Relaxed structures: In3Ga2PSb4

In In3Ga2PSb4, every P atom was replaced by N or As. Each began in the structure of In3Ga2PSb4, and the atoms and the lattice relaxed within its symmetry.

In3Ga2PSb4 (Imm2), relaxed in PBEsol (VASP):
{"group": "Imm2", "cell": {"a": 4.393, "b": 4.407, "c": 31.198}, "sites": [["Ga", "2a", 0, 0, 0.3918], ["Ga", "2a", 0, 0, 0.7961], ["In", "2a", 0, 0, 0.2136], ["In", "2a", 0, 0, 0.6043], ["In", "2a", 0, 0, 0.9948], ["P", "2b", 0, 0.5, 0.2581], ["Sb", "2b", 0, 0.5, 0.0493], ["Sb", "2b", 0, 0.5, 0.4396], ["Sb", "2b", 0, 0.5, 0.6586], ["Sb", "2b", 0, 0.5, 0.8438]]}

In3Ga2NSb4 (Imm2), unstable to distortion according to a learned potential, relaxed in PBEsol (VASP):
{"group": "Imm2", "cell": {"a": 4.208, "b": 4.31, "c": 30.328}, "sites": [["Ga", "2b", 0, 0.5, 0.3847], ["Ga", "2b", 0, 0.5, 0.7829], ["In", "2b", 0, 0.5, 0.2292], ["In", "2b", 0, 0.5, 0.6118], ["In", "2b", 0, 0.5, 0.9946], ["N", "2a", 0, 0, 0.2592], ["Sb", "2a", 0, 0, 0.0516], ["Sb", "2a", 0, 0, 0.4348], ["Sb", "2a", 0, 0, 0.6679], ["Sb", "2a", 0, 0, 0.8333]]}

In3Ga2AsSb4 (Imm2), relaxed in r2SCAN (VASP):
{"group": "Imm2", "cell": {"a": 4.447, "b": 4.455, "c": 31.579}, "sites": [["As", "2a", 0, 0, 0.2579], ["Ga", "2b", 0, 0.5, 0.3933], ["Ga", "2b", 0, 0.5, 0.7988], ["In", "2b", 0, 0.5, 0.2107], ["In", "2b", 0, 0.5, 0.6028], ["In", "2b", 0, 0.5, 0.9949], ["Sb", "2a", 0, 0, 0.0487], ["Sb", "2a", 0, 0, 0.4405], ["Sb", "2a", 0, 0, 0.6566], ["Sb", "2a", 0, 0, 0.8459]]}

In3Ga2AsSb4 (Imm2), relaxed in PBEsol (VASP):
{"group": "Imm2", "cell": {"a": 4.43, "b": 4.438, "c": 31.398}, "sites": [["As", "2b", 0, 0.5, 0.258], ["Ga", "2a", 0, 0, 0.3933], ["Ga", "2a", 0, 0, 0.7987], ["In", "2a", 0, 0, 0.2107], ["In", "2a", 0, 0, 0.6028], ["In", "2a", 0, 0, 0.9949], ["Sb", "2b", 0, 0.5, 0.0487], ["Sb", "2b", 0, 0.5, 0.4405], ["Sb", "2b", 0, 0.5, 0.6566], ["Sb", "2b", 0, 0.5, 0.8459]]}
